Relaxed structures from a DFT study of Ga on Al's site in Al2O3 (R-3c)

They can include metastable forms and reference structures, such as a clean host or a free molecule. Learned potentials proposed many of the starting structures, and made any amorphous part.

A periodic cell (Al31GaO48), relaxed in HSE06:
80
Lattice="-4.7595 -8.2436 0 -9.5189 0 0 -4.7595 -2.7479 -8.6638" pbc="T T T"
Al -14.276 -8.245 -8.421
Al -9.52 -8.228 -8.435
Al -11.88 -4.128 -8.435
Al -7.149 -4.134 -8.434
O -13.366 -9.614 -7.58
O -8.563 -9.566 -7.598
O -11.164 -8.359 -7.579
O -15.917 -8.348 -7.58
O -13.545 -6.771 -7.58
O -8.785 -6.753 -7.585
O -10.971 -5.502 -7.585
O -6.213 -5.493 -7.58
O -13.516 -4.289 -7.597
O -8.793 -4.233 -7.584
O -11.171 -2.637 -7.58
O -6.47 -2.636 -7.597
Ga -4.757 -2.75 -6.795
Al -11.895 -6.872 -6.74
Al -7.136 -6.869 -6.739
Al -9.518 -2.75 -6.738
Al -16.645 -9.61 -6.254
Al -11.91 -9.614 -6.254
Al -14.273 -5.511 -6.253
Al -9.516 -5.497 -6.259
O -15.001 -9.73 -5.412
O -10.272 -9.716 -5.387
O -12.629 -8.131 -5.412
O -7.867 -8.132 -5.414
O -15.199 -6.875 -5.412
O -10.438 -6.87 -5.416
O -12.622 -5.611 -5.413
O -7.867 -5.609 -5.416
O -10.246 -4.014 -5.416
O -5.487 -4.044 -5.387
O -8.06 -2.751 -5.413
O -12.791 -2.734 -5.387
Al -14.276 -8.245 -4.57
Al -9.517 -8.239 -4.57
Al -11.892 -4.126 -4.57
Al -7.141 -4.127 -4.568
Al -11.897 -6.871 -4.091
Al -7.138 -6.872 -4.092
Al -9.516 -2.749 -4.092
Al -4.757 -2.749 -4.099
O -8.789 -6.98 -3.251
O -11.165 -5.384 -3.252
O -8.596 -4.125 -3.251
O -10.978 -8.24 -3.241
O -6.215 -8.245 -3.249
O -13.547 -6.981 -3.248
O -6.411 -5.392 -3.241
O -3.832 -4.12 -3.247
O -11.16 -2.859 -3.241
O -6.406 -2.864 -3.247
O -8.788 -1.263 -3.249
O -4.033 -1.261 -3.248
Al -9.517 -5.497 -2.407
Al -4.754 -5.496 -2.412
Al -7.138 -1.379 -2.412
Al -2.38 -1.373 -2.411
Al -14.276 -8.245 -1.926
Al -9.52 -8.245 -1.929
Al -11.895 -4.12 -1.929
Al -7.135 -4.126 -1.929
O -12.628 -8.358 -1.077
O -7.872 -8.357 -1.093
O -10.246 -6.76 -1.084
O -5.485 -6.763 -1.077
O -12.815 -5.492 -1.093
O -8.059 -5.498 -1.084
O -10.245 -4.236 -1.084
O -5.484 -4.235 -1.083
O -7.863 -2.644 -1.093
O -3.108 -2.638 -1.084
O -10.437 -1.373 -1.077
O -5.679 -1.377 -1.084
Al -11.893 -6.863 -0.246
Al -7.145 -6.872 -0.246
Al -9.512 -2.757 -0.246
Al -4.757 -2.749 -0.24

A periodic cell (Al31GaO48, charge -1, net moment 1 μB), relaxed in HSE06:
80
Lattice="-4.7595 -8.2436 0 -9.5189 0 0 -4.7595 -2.7479 -8.6638" pbc="T T T"
Al -14.269 -8.245 -8.414
Al -9.512 -8.211 -8.428
Al -11.86 -4.139 -8.428
Al -7.159 -4.141 -8.429
O -13.399 -9.593 -7.567
O -8.459 -9.412 -7.604
O -11.158 -8.36 -7.573
O -15.871 -8.323 -7.567
O -13.537 -6.817 -7.567
O -8.77 -6.731 -7.582
O -10.95 -5.521 -7.582
O -6.205 -5.492 -7.572
O -13.428 -4.451 -7.605
O -8.81 -4.238 -7.582
O -11.167 -2.636 -7.573
O -6.645 -2.627 -7.606
Ga -4.751 -2.748 -6.982
Al -11.896 -6.879 -6.734
Al -7.12 -6.873 -6.734
Al -9.514 -2.74 -6.734
Al -9.51 -5.497 -6.254
Al -16.654 -9.612 -6.24
Al -11.894 -9.626 -6.24
Al -14.261 -5.496 -6.24
O -14.996 -9.729 -5.395
O -12.622 -8.134 -5.395
O -7.854 -8.117 -5.393
O -15.191 -6.874 -5.396
O -10.431 -6.869 -5.409
O -12.607 -5.624 -5.393
O -7.861 -5.609 -5.408
O -10.238 -4.015 -5.409
O -8.07 -2.753 -5.393
O -10.303 -9.684 -5.328
O -5.488 -4.093 -5.326
O -12.737 -2.716 -5.325
Al -14.27 -8.245 -4.562
Al -9.514 -8.241 -4.562
Al -11.885 -4.121 -4.561
Al -7.132 -4.129 -4.561
Al -4.75 -2.75 -4.167
Al -11.891 -6.87 -4.083
Al -7.131 -6.873 -4.083
Al -9.508 -2.749 -4.083
O -10.983 -8.226 -3.211
O -6.205 -8.245 -3.235
O -13.542 -6.985 -3.235
O -8.789 -6.976 -3.249
O -11.152 -5.381 -3.249
O -6.412 -5.408 -3.211
O -8.589 -4.133 -3.249
O -3.818 -4.115 -3.243
O -11.135 -2.858 -3.21
O -6.398 -2.873 -3.243
O -8.783 -1.26 -3.235
O -4.035 -1.258 -3.243
Al -9.51 -5.498 -2.4
Al -4.737 -5.489 -2.412
Al -7.13 -1.392 -2.412
Al -2.385 -1.369 -2.412
Al -14.27 -8.245 -1.898
Al -9.525 -8.246 -1.933
Al -11.884 -4.109 -1.933
Al -7.121 -4.135 -1.933
O -12.619 -8.358 -1.055
O -7.882 -8.359 -1.119
O -10.242 -6.756 -1.083
O -5.48 -6.761 -1.056
O -12.802 -5.476 -1.119
O -8.055 -5.501 -1.084
O -10.234 -4.236 -1.083
O -5.473 -4.236 -1.077
O -7.847 -2.658 -1.12
O -3.103 -2.634 -1.078
O -10.433 -1.375 -1.056
O -5.676 -1.38 -1.077
Al -7.165 -6.881 -0.236
Al -11.882 -6.836 -0.235
Al -9.485 -2.774 -0.235
Al -4.751 -2.749 -0.234

A periodic cell (Al31GaO48, charge -2), relaxed in HSE06:
80
Lattice="-4.7595 -8.2436 0 -9.5189 0 0 -4.7595 -2.7479 -8.6638" pbc="T T T"
Al -14.269 -8.244 -8.42
Al -9.513 -8.2 -8.419
Al -11.851 -4.141 -8.418
Al -7.167 -4.148 -8.42
O -13.443 -9.57 -7.561
O -8.378 -9.261 -7.592
O -11.16 -8.363 -7.571
O -15.83 -8.295 -7.562
O -13.533 -6.867 -7.561
O -8.762 -6.709 -7.585
O -10.937 -5.539 -7.584
O -6.201 -5.494 -7.571
O -13.339 -4.595 -7.592
O -8.832 -4.24 -7.585
O -11.167 -2.632 -7.571
O -6.814 -2.635 -7.593
Ga -4.751 -2.747 -7.231
Al -11.906 -6.883 -6.734
Al -7.113 -6.879 -6.735
Al -9.51 -2.73 -6.734
Al -9.51 -5.496 -6.259
Al -16.679 -9.621 -6.233
Al -11.874 -9.643 -6.235
Al -14.256 -5.471 -6.233
O -15.006 -9.726 -5.385
O -12.62 -8.144 -5.385
O -7.843 -8.106 -5.375
O -15.183 -6.868 -5.385
O -10.424 -6.868 -5.406
O -12.603 -5.638 -5.373
O -7.864 -5.604 -5.407
O -10.242 -4.019 -5.406
O -8.083 -2.75 -5.375
O -10.324 -9.661 -5.296
O -5.497 -4.122 -5.294
O -12.706 -2.708 -5.291
Al -14.269 -8.245 -4.557
Al -9.512 -8.244 -4.563
Al -11.888 -4.122 -4.561
Al -7.129 -4.126 -4.561
Al -4.75 -2.749 -4.242
Al -11.891 -6.875 -4.083
Al -7.127 -6.871 -4.084
Al -9.51 -2.747 -4.083
O -8.791 -6.972 -3.25
O -11.147 -5.382 -3.251
O -8.592 -4.137 -3.251
O -10.989 -8.219 -3.196
O -6.205 -8.244 -3.226
O -13.542 -6.986 -3.226
O -6.416 -5.416 -3.197
O -3.818 -4.111 -3.246
O -11.125 -2.858 -3.197
O -6.395 -2.876 -3.246
O -8.785 -1.259 -3.226
O -4.038 -1.259 -3.246
Al -9.51 -5.497 -2.401
Al -4.733 -5.483 -2.412
Al -7.127 -1.399 -2.412
Al -2.392 -1.368 -2.412
Al -14.27 -8.245 -1.874
Al -9.531 -8.249 -1.94
Al -11.882 -4.103 -1.941
Al -7.117 -4.139 -1.941
O -7.892 -8.357 -1.141
O -10.243 -6.754 -1.088
O -12.795 -5.468 -1.141
O -8.056 -5.505 -1.09
O -10.231 -4.236 -1.089
O -5.473 -4.233 -1.077
O -7.845 -2.667 -1.142
O -3.107 -2.634 -1.077
O -10.434 -1.385 -1.05
O -5.674 -1.383 -1.076
O -12.61 -8.353 -1.049
O -5.488 -6.754 -1.05
Al -7.189 -6.889 -0.221
Al -11.877 -6.811 -0.221
Al -9.467 -2.791 -0.221
Al -4.752 -2.749 -0.229

A periodic cell (Al31GaO48, charge +1, net moment 1 μB), relaxed in HSE06:
80
Lattice="-4.7595 -8.2436 0 -9.5189 0 0 -4.7595 -2.7479 -8.6638" pbc="T T T"
Al -14.282 -8.25 -8.426
Al -9.524 -8.23 -8.428
Al -11.856 -4.143 -8.45
Al -7.147 -4.14 -8.432
O -13.379 -9.63 -7.6
O -15.933 -8.36 -7.585
O -11.169 -8.368 -7.567
O -13.549 -6.786 -7.584
O -8.783 -6.757 -7.583
O -10.962 -5.508 -7.591
O -6.202 -5.489 -7.576
O -13.49 -4.33 -7.621
O -8.791 -4.231 -7.586
O -11.194 -2.639 -7.579
O -6.453 -2.626 -7.567
O -8.609 -9.576 -7.545
Ga -4.725 -2.845 -6.873
Al -11.894 -6.864 -6.751
Al -7.136 -6.864 -6.747
Al -9.54 -2.759 -6.742
Al -11.993 -9.601 -6.307
Al -14.275 -5.538 -6.256
Al -9.51 -5.489 -6.267
Al -16.652 -9.6 -6.248
O -15.009 -9.733 -5.414
O -12.637 -8.123 -5.422
O -7.861 -8.12 -5.409
O -15.2 -6.879 -5.41
O -10.438 -6.848 -5.41
O -12.623 -5.604 -5.42
O -7.859 -5.606 -5.419
O -10.252 -4.01 -5.422
O -5.47 -4.006 -5.409
O -12.844 -2.71 -5.386
O -8.063 -2.745 -5.42
O -10.367 -9.602 -5.26
Al -14.278 -8.252 -4.567
Al -11.886 -4.125 -4.569
Al -7.137 -4.118 -4.584
Al -9.459 -8.137 -4.527
Al -11.912 -6.857 -4.109
Al -7.105 -6.852 -4.088
Al -9.515 -2.751 -4.094
Al -4.718 -2.772 -4.052
O -10.974 -8.266 -3.283
O -11.162 -5.391 -3.253
O -8.583 -4.123 -3.258
O -6.388 -2.851 -3.274
O -8.786 -1.265 -3.254
O -6.21 -8.242 -3.247
O -13.543 -6.985 -3.249
O -8.768 -6.974 -3.235
O -6.393 -5.374 -3.248
O -3.817 -4.134 -3.238
O -11.163 -2.865 -3.25
O -4.02 -1.245 -3.24
Al -9.512 -5.49 -2.409
Al -4.746 -5.507 -2.403
Al -7.147 -1.397 -2.414
Al -2.36 -1.378 -2.406
Al -14.272 -8.25 -1.931
Al -9.497 -8.259 -1.896
Al -11.891 -4.131 -1.921
Al -7.129 -4.141 -1.931
O -12.621 -8.362 -1.081
O -7.854 -8.363 -1.083
O -10.248 -6.774 -1.096
O -5.479 -6.768 -1.074
O -12.817 -5.505 -1.079
O -8.059 -5.504 -1.089
O -10.241 -4.248 -1.089
O -5.478 -4.241 -1.085
O -7.848 -2.653 -1.11
O -3.101 -2.643 -1.086
O -10.425 -1.376 -1.066
O -5.676 -1.385 -1.092
Al -7.138 -6.869 -0.266
Al -9.5 -2.775 -0.26
Al -11.887 -6.873 -0.249
Al -4.745 -2.759 -0.239

A periodic cell (Al31GaO48, charge +2), relaxed in HSE06:
80
Lattice="-4.7595 -8.2436 0 -9.5189 0 0 -4.7595 -2.7479 -8.6638" pbc="T T T"
Al -7.16 -4.13 -8.465
Al -14.266 -8.233 -8.427
Al -9.53 -8.2 -8.448
Al -11.747 -4.067 -8.44
O -11.074 -2.552 -7.658
O -13.372 -9.583 -7.577
O -8.555 -9.532 -7.603
O -11.17 -8.354 -7.567
O -15.909 -8.284 -7.616
O -8.766 -6.735 -7.6
O -13.55 -6.645 -7.577
O -10.958 -5.483 -7.575
O -6.116 -5.402 -7.564
O -8.779 -4.237 -7.599
O -6.546 -2.619 -7.628
O -13.115 -3.867 -6.961
Ga -4.946 -2.534 -6.82
Al -11.89 -6.855 -6.734
Al -7.129 -6.83 -6.74
Al -9.489 -2.76 -6.746
Al -16.563 -9.536 -6.387
Al -9.509 -5.513 -6.266
Al -11.991 -9.574 -6.244
Al -14.295 -5.515 -6.129
O -12.665 -3.074 -5.792
O -15.022 -9.743 -5.423
O -10.286 -9.734 -5.367
O -7.858 -8.179 -5.435
O -12.663 -8.133 -5.402
O -15.218 -6.887 -5.397
O -10.44 -6.888 -5.423
O -12.625 -5.672 -5.364
O -7.862 -5.631 -5.424
O -10.219 -4.041 -5.418
O -8.075 -2.746 -5.41
O -5.518 -4.004 -5.347
Al -9.504 -8.244 -4.584
Al -7.196 -4.147 -4.555
Al -14.301 -8.265 -4.547
Al -11.818 -4.254 -4.534
Al -11.914 -6.927 -4.08
Al -7.14 -6.891 -4.083
Al -9.529 -2.756 -4.101
Al -4.901 -2.8 -3.995
O -8.791 -7.013 -3.264
O -3.848 -4.126 -3.287
O -11.204 -2.879 -3.304
O -4.03 -1.33 -3.323
O -10.983 -8.27 -3.236
O -6.227 -8.265 -3.242
O -13.565 -7.006 -3.227
O -11.179 -5.425 -3.243
O -6.438 -5.391 -3.236
O -8.624 -4.13 -3.235
O -6.491 -2.865 -3.189
O -8.819 -1.275 -3.231
Al -9.524 -5.526 -2.423
Al -4.783 -5.513 -2.416
Al -7.183 -1.359 -2.39
Al -2.404 -1.39 -2.446
Al -11.933 -4.135 -1.95
Al -14.297 -8.241 -1.914
Al -9.527 -8.247 -1.942
Al -7.16 -4.111 -1.896
O -7.877 -8.37 -1.123
O -10.238 -6.754 -1.115
O -5.504 -6.758 -1.069
O -12.841 -5.489 -1.115
O -8.081 -5.472 -1.067
O -10.285 -4.27 -1.119
O -5.495 -4.224 -1.085
O -3.091 -2.643 -1.101
O -5.667 -1.387 -1.103
O -12.64 -8.366 -1.031
O -7.9 -2.59 -0.99
O -10.411 -1.375 -1.037
Al -7.17 -6.858 -0.27
Al -11.886 -6.836 -0.315
Al -9.589 -2.851 -0.34
Al -4.737 -2.753 -0.245

A periodic cell (Al31GaO48, charge +2), relaxed in DD-RSH-CAM:
80
Lattice="-4.7595 -8.2436 0 -9.5189 0 0 -4.7595 -2.7479 -8.6638" pbc="T T T"
Al -7.157 -4.124 -8.464
Al -14.267 -8.236 -8.428
Al -9.528 -8.197 -8.448
Al -11.743 -4.063 -8.44
O -11.073 -2.55 -7.657
O -13.368 -9.581 -7.576
O -8.553 -9.529 -7.606
O -11.171 -8.355 -7.566
O -15.907 -8.285 -7.613
O -8.765 -6.733 -7.599
O -13.549 -6.643 -7.577
O -10.954 -5.478 -7.575
O -6.112 -5.401 -7.566
O -8.778 -4.238 -7.599
O -6.537 -2.614 -7.629
O -13.115 -3.856 -6.96
Ga -4.941 -2.531 -6.812
Al -11.888 -6.851 -6.735
Al -7.128 -6.829 -6.738
Al -9.488 -2.758 -6.748
Al -16.557 -9.532 -6.393
Al -9.511 -5.515 -6.266
Al -11.995 -9.572 -6.245
Al -14.297 -5.518 -6.125
O -12.664 -3.081 -5.801
O -15.021 -9.743 -5.426
O -10.282 -9.736 -5.369
O -7.856 -8.177 -5.438
O -12.661 -8.133 -5.4
O -15.22 -6.887 -5.393
O -10.442 -6.891 -5.423
O -12.626 -5.674 -5.366
O -7.863 -5.633 -5.427
O -10.217 -4.04 -5.42
O -8.077 -2.747 -5.411
O -5.518 -4.002 -5.339
Al -9.504 -8.247 -4.583
Al -7.197 -4.152 -4.555
Al -14.301 -8.267 -4.545
Al -11.819 -4.255 -4.541
Al -11.915 -6.926 -4.081
Al -7.142 -6.89 -4.082
Al -9.531 -2.756 -4.103
Al -4.912 -2.802 -3.981
O -8.794 -7.017 -3.265
O -3.849 -4.124 -3.284
O -11.207 -2.882 -3.306
O -4.036 -1.33 -3.319
O -10.984 -8.269 -3.235
O -6.228 -8.266 -3.243
O -13.567 -7.01 -3.227
O -11.181 -5.42 -3.25
O -6.438 -5.392 -3.233
O -8.622 -4.131 -3.238
O -6.497 -2.868 -3.183
O -8.818 -1.275 -3.232
Al -9.527 -5.525 -2.426
Al -4.782 -5.516 -2.415
Al -7.185 -1.36 -2.387
Al -2.408 -1.39 -2.448
Al -11.934 -4.136 -1.952
Al -14.3 -8.245 -1.916
Al -9.53 -8.246 -1.939
Al -7.16 -4.116 -1.895
O -7.878 -8.371 -1.123
O -5.5 -6.758 -1.07
O -10.239 -6.75 -1.117
O -12.841 -5.489 -1.116
O -8.084 -5.476 -1.067
O -10.284 -4.272 -1.121
O -5.493 -4.227 -1.083
O -3.088 -2.64 -1.101
O -5.668 -1.385 -1.096
O -12.639 -8.366 -1.034
O -7.902 -2.59 -0.991
O -10.413 -1.379 -1.038
Al -7.166 -6.86 -0.268
Al -11.887 -6.837 -0.318
Al -9.591 -2.858 -0.345
Al -4.734 -2.754 -0.243

A periodic cell (Al31GaO48), relaxed in DD-RSH-CAM:
80
Lattice="-4.7595 -8.2436 0 -9.5189 0 0 -4.7595 -2.7479 -8.6638" pbc="T T T"
Al -14.276 -8.244 -8.422
Al -9.52 -8.228 -8.436
Al -11.88 -4.128 -8.436
Al -7.149 -4.134 -8.435
O -13.363 -9.614 -7.581
O -8.56 -9.565 -7.598
O -11.165 -8.361 -7.579
O -15.918 -8.349 -7.579
O -13.547 -6.767 -7.58
O -8.787 -6.749 -7.585
O -10.968 -5.502 -7.585
O -6.209 -5.493 -7.58
O -13.517 -4.29 -7.597
O -8.794 -4.235 -7.584
O -11.173 -2.633 -7.58
O -6.472 -2.632 -7.598
Ga -4.757 -2.75 -6.794
Al -11.894 -6.872 -6.739
Al -7.136 -6.869 -6.738
Al -9.518 -2.75 -6.737
Al -16.645 -9.61 -6.255
Al -11.911 -9.614 -6.255
Al -14.273 -5.511 -6.254
Al -9.517 -5.497 -6.26
O -14.999 -9.734 -5.412
O -10.27 -9.72 -5.387
O -12.628 -8.129 -5.413
O -7.866 -8.13 -5.414
O -15.202 -6.876 -5.412
O -10.441 -6.87 -5.416
O -12.62 -5.615 -5.413
O -7.865 -5.613 -5.416
O -10.245 -4.012 -5.416
O -5.486 -4.042 -5.388
O -8.063 -2.752 -5.413
O -12.794 -2.734 -5.387
Al -14.276 -8.245 -4.569
Al -9.517 -8.24 -4.569
Al -11.892 -4.126 -4.569
Al -7.141 -4.127 -4.568
Al -11.897 -6.87 -4.092
Al -7.138 -6.871 -4.093
Al -9.516 -2.749 -4.093
Al -4.757 -2.749 -4.1
O -8.79 -6.982 -3.251
O -11.167 -5.38 -3.252
O -8.593 -4.125 -3.251
O -10.975 -8.239 -3.241
O -6.212 -8.245 -3.249
O -13.548 -6.983 -3.248
O -6.413 -5.388 -3.241
O -3.828 -4.12 -3.247
O -11.161 -2.861 -3.241
O -6.407 -2.866 -3.247
O -8.789 -1.259 -3.249
O -4.035 -1.257 -3.248
Al -9.516 -5.497 -2.406
Al -4.753 -5.496 -2.411
Al -7.138 -1.379 -2.411
Al -2.38 -1.373 -2.41
Al -14.277 -8.245 -1.927
Al -9.52 -8.245 -1.93
Al -11.895 -4.12 -1.93
Al -7.136 -4.126 -1.93
O -12.626 -8.361 -1.077
O -7.87 -8.361 -1.093
O -10.245 -6.758 -1.085
O -5.484 -6.762 -1.077
O -12.818 -5.492 -1.093
O -8.063 -5.498 -1.084
O -10.243 -4.24 -1.084
O -5.483 -4.239 -1.083
O -7.862 -2.642 -1.094
O -3.107 -2.636 -1.084
O -10.44 -1.373 -1.076
O -5.682 -1.377 -1.084
Al -11.893 -6.864 -0.245
Al -7.145 -6.872 -0.245
Al -9.512 -2.757 -0.245
Al -4.757 -2.749 -0.239

A periodic cell (Al31GaO48, charge -1, net moment 1 μB), relaxed in DD-RSH-CAM:
80
Lattice="-4.7595 -8.2436 0 -9.5189 0 0 -4.7595 -2.7479 -8.6638" pbc="T T T"
Al -14.269 -8.245 -8.414
Al -9.509 -8.211 -8.429
Al -11.862 -4.141 -8.429
Al -7.16 -4.138 -8.429
O -13.401 -9.591 -7.568
O -8.453 -9.409 -7.606
O -11.158 -8.361 -7.572
O -15.87 -8.322 -7.568
O -13.537 -6.819 -7.568
O -8.771 -6.728 -7.582
O -10.947 -5.521 -7.581
O -6.205 -5.492 -7.573
O -13.428 -4.456 -7.606
O -8.811 -4.239 -7.581
O -11.168 -2.635 -7.573
O -6.65 -2.623 -7.607
Ga -4.751 -2.748 -6.984
Al -11.897 -6.88 -6.733
Al -7.119 -6.873 -6.733
Al -9.514 -2.739 -6.733
Al -9.51 -5.497 -6.255
Al -16.652 -9.61 -6.241
Al -11.896 -9.626 -6.242
Al -14.26 -5.498 -6.241
O -14.995 -9.731 -5.394
O -12.621 -8.133 -5.394
O -7.853 -8.116 -5.392
O -15.193 -6.874 -5.394
O -10.433 -6.87 -5.408
O -12.605 -5.626 -5.392
O -7.86 -5.611 -5.408
O -10.238 -4.013 -5.409
O -8.072 -2.753 -5.392
O -10.301 -9.688 -5.33
O -5.487 -4.09 -5.328
O -12.741 -2.717 -5.327
Al -14.27 -8.245 -4.559
Al -9.515 -8.242 -4.561
Al -11.884 -4.121 -4.56
Al -7.13 -4.13 -4.56
Al -4.75 -2.75 -4.165
Al -11.891 -6.87 -4.084
Al -7.131 -6.873 -4.084
Al -9.508 -2.749 -4.084
O -10.982 -8.228 -3.212
O -6.204 -8.245 -3.235
O -13.543 -6.985 -3.235
O -8.791 -6.977 -3.249
O -11.153 -5.378 -3.249
O -6.411 -5.405 -3.212
O -8.587 -4.134 -3.249
O -3.814 -4.116 -3.243
O -11.137 -2.858 -3.211
O -6.402 -2.875 -3.244
O -8.784 -1.258 -3.235
O -4.035 -1.254 -3.244
Al -9.51 -5.498 -2.399
Al -4.736 -5.488 -2.41
Al -7.13 -1.393 -2.41
Al -2.386 -1.367 -2.41
Al -14.27 -8.245 -1.898
Al -9.527 -8.247 -1.934
Al -11.883 -4.108 -1.934
Al -7.121 -4.137 -1.934
O -12.617 -8.36 -1.056
O -7.885 -8.361 -1.12
O -10.242 -6.754 -1.083
O -5.48 -6.758 -1.057
O -12.802 -5.474 -1.121
O -8.057 -5.503 -1.084
O -10.231 -4.238 -1.083
O -5.471 -4.238 -1.076
O -7.845 -2.659 -1.121
O -3.102 -2.631 -1.076
O -10.435 -1.376 -1.057
O -5.678 -1.381 -1.076
Al -7.167 -6.883 -0.234
Al -11.882 -6.834 -0.233
Al -9.483 -2.775 -0.233
Al -4.751 -2.749 -0.232

A periodic cell (Al31GaO48, charge -2), relaxed in DD-RSH-CAM:
80
Lattice="-4.7595 -8.2436 0 -9.5189 0 0 -4.7595 -2.7479 -8.6638" pbc="T T T"
Al -14.27 -8.245 -8.419
Al -9.511 -8.198 -8.422
Al -11.851 -4.145 -8.421
Al -7.172 -4.146 -8.422
O -13.445 -9.568 -7.563
O -8.371 -9.259 -7.6
O -11.16 -8.367 -7.568
O -15.827 -8.292 -7.564
O -13.534 -6.871 -7.564
O -8.763 -6.707 -7.583
O -10.933 -5.538 -7.583
O -6.198 -5.49 -7.57
O -13.34 -4.601 -7.6
O -8.834 -4.243 -7.582
O -11.173 -2.63 -7.568
O -6.819 -2.628 -7.601
Ga -4.75 -2.747 -7.244
Al -11.908 -6.884 -6.735
Al -7.109 -6.88 -6.734
Al -9.512 -2.725 -6.735
Al -9.511 -5.498 -6.26
Al -16.677 -9.618 -6.231
Al -11.879 -9.644 -6.232
Al -14.254 -5.475 -6.233
O -15 -9.73 -5.384
O -12.619 -8.139 -5.383
O -7.846 -8.103 -5.375
O -15.188 -6.869 -5.382
O -10.43 -6.87 -5.406
O -12.598 -5.637 -5.375
O -7.862 -5.609 -5.406
O -10.238 -4.017 -5.407
O -8.087 -2.755 -5.374
O -10.327 -9.66 -5.289
O -5.496 -4.126 -5.288
O -12.705 -2.708 -5.285
Al -14.269 -8.245 -4.556
Al -9.516 -8.244 -4.558
Al -11.883 -4.118 -4.557
Al -7.127 -4.131 -4.558
Al -4.751 -2.749 -4.243
Al -11.893 -6.871 -4.083
Al -7.13 -6.873 -4.083
Al -9.51 -2.747 -4.083
O -8.795 -6.972 -3.251
O -11.145 -5.378 -3.251
O -8.589 -4.139 -3.252
O -10.988 -8.217 -3.194
O -6.201 -8.244 -3.227
O -13.545 -6.987 -3.226
O -6.418 -5.415 -3.194
O -3.81 -4.113 -3.247
O -11.125 -2.859 -3.19
O -6.402 -2.879 -3.246
O -8.785 -1.257 -3.227
O -4.04 -1.252 -3.246
Al -9.51 -5.497 -2.398
Al -4.73 -5.481 -2.412
Al -7.127 -1.401 -2.411
Al -2.395 -1.365 -2.412
Al -14.27 -8.246 -1.876
Al -9.532 -8.25 -1.942
Al -11.883 -4.105 -1.941
Al -7.117 -4.14 -1.942
O -12.609 -8.357 -1.05
O -7.894 -8.361 -1.143
O -10.242 -6.752 -1.09
O -5.485 -6.753 -1.052
O -12.798 -5.467 -1.143
O -8.059 -5.505 -1.09
O -10.228 -4.237 -1.09
O -5.469 -4.235 -1.075
O -7.841 -2.668 -1.145
O -3.105 -2.631 -1.076
O -10.439 -1.385 -1.051
O -5.677 -1.385 -1.075
Al -7.193 -6.889 -0.223
Al -11.873 -6.808 -0.221
Al -9.463 -2.794 -0.221
Al -4.75 -2.749 -0.226

A periodic cell (Al31GaO48, charge +1, net moment 1 μB), relaxed in DD-RSH-CAM:
80
Lattice="-4.7595 -8.2436 0 -9.5189 0 0 -4.7595 -2.7479 -8.6638" pbc="T T T"
Al -11.853 -4.147 -8.457
Al -14.287 -8.249 -8.427
Al -9.525 -8.231 -8.428
Al -7.148 -4.144 -8.432
O -13.382 -9.632 -7.603
O -15.938 -8.362 -7.579
O -11.177 -8.37 -7.568
O -13.546 -6.787 -7.583
O -8.787 -6.754 -7.584
O -10.958 -5.508 -7.591
O -6.2 -5.495 -7.576
O -13.485 -4.346 -7.628
O -8.794 -4.238 -7.585
O -11.2 -2.639 -7.579
O -6.454 -2.622 -7.571
O -8.614 -9.584 -7.547
Ga -4.719 -2.868 -6.889
Al -11.889 -6.863 -6.743
Al -7.143 -6.866 -6.741
Al -9.549 -2.765 -6.745
Al -12.017 -9.596 -6.328
Al -14.274 -5.545 -6.255
Al -9.511 -5.491 -6.263
Al -16.66 -9.601 -6.245
O -15.01 -9.735 -5.418
O -12.64 -8.126 -5.425
O -7.875 -8.12 -5.402
O -15.204 -6.881 -5.41
O -10.434 -6.848 -5.405
O -12.624 -5.611 -5.416
O -7.856 -5.605 -5.415
O -10.248 -4.006 -5.423
O -5.469 -4.004 -5.414
O -12.85 -2.719 -5.391
O -8.068 -2.736 -5.427
O -10.366 -9.59 -5.274
Al -14.28 -8.253 -4.565
Al -11.881 -4.132 -4.566
Al -7.136 -4.11 -4.587
Al -9.464 -8.116 -4.492
Al -11.906 -6.863 -4.1
Al -7.102 -6.852 -4.086
Al -9.515 -2.747 -4.094
Al -4.703 -2.788 -4.045
O -10.963 -8.247 -3.266
O -6.392 -5.368 -3.252
O -8.578 -4.119 -3.261
O -6.38 -2.842 -3.287
O -8.786 -1.26 -3.254
O -6.205 -8.243 -3.244
O -13.544 -6.988 -3.248
O -8.761 -6.964 -3.228
O -11.16 -5.387 -3.249
O -3.81 -4.141 -3.237
O -11.164 -2.865 -3.25
O -4.023 -1.251 -3.242
Al -9.511 -5.484 -2.406
Al -4.744 -5.51 -2.401
Al -7.136 -1.383 -2.42
Al -2.365 -1.377 -2.408
Al -14.269 -8.251 -1.93
Al -9.502 -8.256 -1.896
Al -11.891 -4.133 -1.921
Al -7.127 -4.134 -1.938
O -12.621 -8.365 -1.078
O -7.854 -8.368 -1.079
O -10.242 -6.766 -1.088
O -5.479 -6.766 -1.076
O -12.82 -5.506 -1.077
O -8.059 -5.496 -1.087
O -10.24 -4.249 -1.087
O -5.478 -4.246 -1.087
O -7.846 -2.648 -1.118
O -3.098 -2.642 -1.084
O -10.431 -1.377 -1.069
O -5.674 -1.383 -1.086
Al -7.139 -6.868 -0.276
Al -9.499 -2.776 -0.264
Al -11.885 -6.873 -0.249
Al -4.746 -2.762 -0.242
